Relaxed structures: Na2LaYSe4

In Na2LaYSe4, one Se atom in 16 (next to 1 La, 3 Na and 2 Y) was replaced by As, Br or Sb. All runs used one cell of 32 atoms, in which the atoms and the lattice relaxed.

Na2LaYSe4 (P2/m), relaxed in r2SCAN:
{"group": "P2/m", "cell": {"a": 7.348, "b": 4.25, "c": 7.37, "beta": 109.51}, "sites": [["La", "1e", 0.5, 0.5, 0], ["Na", "1a", 0, 0, 0], ["Na", "1f", 0, 0.5, 0.5], ["Se", "2m", 0.2623, 0, 0.7428], ["Se", "2n", 0.2672, 0.5, 0.2659], ["Y", "1g", 0.5, 0, 0.5]]}

As substituting for Se (next to 1 La, 3 Na and 2 Y) in Na2LaYSe4 (P2/m), 1 in 16, spin-polarized, relaxed in r2SCAN:
32
Lattice="0 8.516 0 7.372 -4.258 0.0026 -2.467 0 -13.8531" pbc="T T T"
Na 4.89 0.009 -13.831
Na 4.89 4.249 -13.831
Na 1.199 6.387 -13.846
Se 2.328 0.021 -12.042
As -1.206 2.129 -12.001
Se 2.328 4.237 -12.042
Se -1.162 6.387 -11.977
La 3.659 -2.129 -10.423
Y -0.011 -0.001 -10.368
La 3.675 2.129 -10.385
Y -0.011 4.259 -10.368
Se 1.193 6.387 -8.767
Se 4.983 -0.014 -8.749
Se 1.166 2.129 -8.746
Se 4.983 4.272 -8.749
Na 2.463 0.009 -6.924
Na -1.227 2.129 -6.932
Na 6.135 2.129 -6.922
Na 2.463 4.249 -6.924
Se 3.764 -2.129 -5.077
Se -0.081 -0.003 -5.109
Se 3.76 2.129 -5.07
Se -0.081 4.261 -5.109
Y 4.917 -0.002 -3.466
La 1.223 2.129 -3.459
Y 4.917 4.26 -3.466
La 1.237 6.387 -3.467
Se 6.058 -2.129 -1.859
Se 6.084 2.129 -1.86
Se 2.541 0.005 -1.814
Se 2.541 4.253 -1.814
Na 3.769 2.129 -0.06

As substituting for Se (next to 1 La, 3 Na and 2 Y) in Na2LaYSe4 (P2/m), 1 in 16, spin-polarized, relaxed in PBEsol:
32
Lattice="0 8.4243 0 7.2855 -4.2122 0.0032 -2.4392 0 -13.7524" pbc="T T T"
Na 4.842 0.001 -13.732
Na 4.842 4.211 -13.732
Na 1.187 6.318 -13.747
Se 2.305 0.019 -11.951
Se 2.305 4.193 -11.951
As -1.182 2.106 -11.907
Se -1.147 6.318 -11.888
La 3.628 -2.106 -10.344
Y -0.013 0.005 -10.293
La 3.632 2.106 -10.314
Y -0.013 4.207 -10.293
Se 4.923 -0.01 -8.685
Se 1.154 2.106 -8.688
Se 4.923 4.222 -8.685
Se 1.175 6.318 -8.71
Na 2.434 0.01 -6.869
Na -1.214 2.106 -6.881
Na 6.06 2.106 -6.867
Na 2.434 4.202 -6.869
Se -0.08 -0.001 -5.07
Se -0.08 4.213 -5.07
Se 3.718 -2.106 -5.036
Se 3.714 2.106 -5.029
Y 4.858 -0.002 -3.44
La 1.208 2.106 -3.433
Y 4.858 4.214 -3.44
La 1.218 6.318 -3.444
Se 5.986 -2.106 -1.85
Se 2.508 0.001 -1.811
Se 6.007 2.106 -1.849
Se 2.508 4.211 -1.811
Na 3.692 2.106 -0.048

Br substituting for Se (next to 1 La, 3 Na and 2 Y) in Na2LaYSe4 (P2/m), 1 in 16, spin-polarized, relaxed in r2SCAN:
32
Lattice="0 8.4825 0 7.3468 -4.2412 0.0027 -2.4588 0 -13.8908" pbc="T T T"
Se 2.345 -0.009 -12.076
Br -1.135 2.121 -12.126
Se 2.345 4.25 -12.076
Se -1.146 6.362 -12.034
La 3.613 -2.121 -10.37
La 3.662 2.121 -10.413
Y 0.039 -0.089 -10.341
Y 0.039 4.33 -10.341
Se 4.988 -0.012 -8.765
Se 1.117 2.121 -8.815
Se 4.988 4.254 -8.765
Se 1.164 6.362 -8.708
Na 2.461 0.036 -6.914
Na -1.224 2.121 -6.942
Na 6.09 2.121 -6.912
Na 2.461 4.205 -6.914
Se 3.749 -2.121 -5.101
Se -0.088 0.003 -5.132
Se 3.742 2.121 -5.089
Se -0.088 4.238 -5.132
Y 4.89 -0.01 -3.48
La 1.216 2.121 -3.467
Y 4.89 4.252 -3.48
La 1.23 6.362 -3.492
Se 6.046 2.121 -1.874
Se 6.046 -2.121 -1.831
Se 2.521 0.001 -1.8
Se 2.521 4.24 -1.8
Na 7.277 0.104 -0.081
Na 3.767 2.121 -0.071
Na 7.277 4.138 -0.081
Na 3.668 6.362 -0.004

Br substituting for Se (next to 1 La, 3 Na and 2 Y) in Na2LaYSe4 (P2/m), 1 in 16, spin-polarized, relaxed in PBEsol:
32
Lattice="0 8.3923 0 7.2662 -4.1961 0.0015 -2.4295 0 -13.7733" pbc="T T T"
Se 2.321 -0.009 -11.97
Br -1.117 2.098 -12.006
Se 2.321 4.205 -11.97
Se -1.133 6.294 -11.93
La 3.579 -2.098 -10.286
Y 0.038 -0.084 -10.255
La 3.623 2.098 -10.325
Y 0.038 4.281 -10.255
Se 4.932 -0.012 -8.693
Se 1.107 2.098 -8.741
Se 4.932 4.208 -8.693
Se 1.155 6.294 -8.638
Na 2.433 0.037 -6.857
Na -1.21 2.098 -6.881
Na 6.025 2.098 -6.855
Na 2.433 4.159 -6.857
Se 3.707 -2.098 -5.059
Se -0.085 0.003 -5.085
Se -0.085 4.193 -5.085
Se 3.701 2.098 -5.044
Y 4.837 -0.011 -3.453
Y 4.837 4.207 -3.453
La 1.218 6.294 -3.464
La 1.204 2.098 -3.439
Se 5.981 2.098 -1.868
Se 5.981 -2.098 -1.819
Se 2.494 0 -1.791
Se 2.494 4.196 -1.791
Na 7.2 0.101 -0.081
Na 3.726 2.098 -0.072
Na 7.2 4.095 -0.081
Na 3.628 6.294 -0.006

Sb substituting for Se (next to 1 La, 3 Na and 2 Y) in Na2LaYSe4 (P2/m), 1 in 16, spin-polarized, relaxed in r2SCAN:
32
Lattice="0 8.5483 0 7.3856 -4.2742 -0.0098 -2.4479 0 -13.9493" pbc="T T T"
Na 1.222 6.411 -13.929
Sb -1.171 2.137 -12.262
Se 2.337 0.016 -12.087
Se 2.337 4.258 -12.087
Se -1.149 6.411 -12.009
La 3.654 -2.137 -10.443
Y 0.006 -0.037 -10.375
La 3.688 2.137 -10.447
Y 0.006 4.311 -10.375
Se 4.997 -0.007 -8.797
Se 1.177 2.137 -8.797
Se 4.997 4.281 -8.797
Se 1.208 6.411 -8.772
Na 2.483 0.035 -6.96
Na -1.211 2.137 -6.975
Na 6.143 2.137 -6.955
Na 2.483 4.239 -6.96
Se 3.784 -2.137 -5.143
Se -0.064 0.006 -5.14
Se 3.771 2.137 -5.103
Se -0.064 4.268 -5.14
Y 4.935 -0.016 -3.526
La 1.238 2.137 -3.465
Y 4.935 4.29 -3.526
La 1.265 6.411 -3.526
Se 6.061 -2.137 -1.915
Se 2.571 -0.012 -1.864
Se 6.115 2.137 -1.928
Se 2.571 4.286 -1.864
Na 7.322 0.101 -0.055
Na 3.866 2.137 -0.133
Na 7.322 4.173 -0.055

Sb substituting for Se (next to 1 La, 3 Na and 2 Y) in Na2LaYSe4 (P2/m), 1 in 16, spin-polarized, relaxed in PBEsol:
32
Lattice="0 8.4442 0 7.3028 -4.2221 -0.0075 -2.4248 0 -13.857" pbc="T T T"
Na 1.209 6.333 -13.836
Sb -1.147 2.111 -12.18
Se 2.316 0.013 -12.003
Se 2.316 4.209 -12.003
Se -1.137 6.333 -11.935
La 3.617 -2.111 -10.362
La 3.65 2.111 -10.385
Y 0.007 -0.033 -10.3
Y 0.007 4.256 -10.3
Se 4.939 -0.003 -8.738
Se 1.165 2.111 -8.746
Se 4.939 4.225 -8.738
Se 1.18 6.333 -8.715
Na 2.455 0.037 -6.905
Na -1.199 2.111 -6.927
Na 6.067 2.111 -6.899
Na 2.455 4.185 -6.905
Se 3.739 -2.111 -5.107
Se -0.065 0.01 -5.101
Se 3.723 2.111 -5.061
Se -0.065 4.212 -5.101
Y 4.876 -0.016 -3.501
Y 4.876 4.238 -3.501
La 1.247 6.333 -3.506
La 1.222 2.111 -3.436
Se 5.991 -2.111 -1.901
Se 2.539 -0.017 -1.858
Se 6.041 2.111 -1.925
Se 2.539 4.239 -1.858
Na 7.237 0.093 -0.063
Na 3.802 2.111 -0.125
Na 7.237 4.129 -0.063
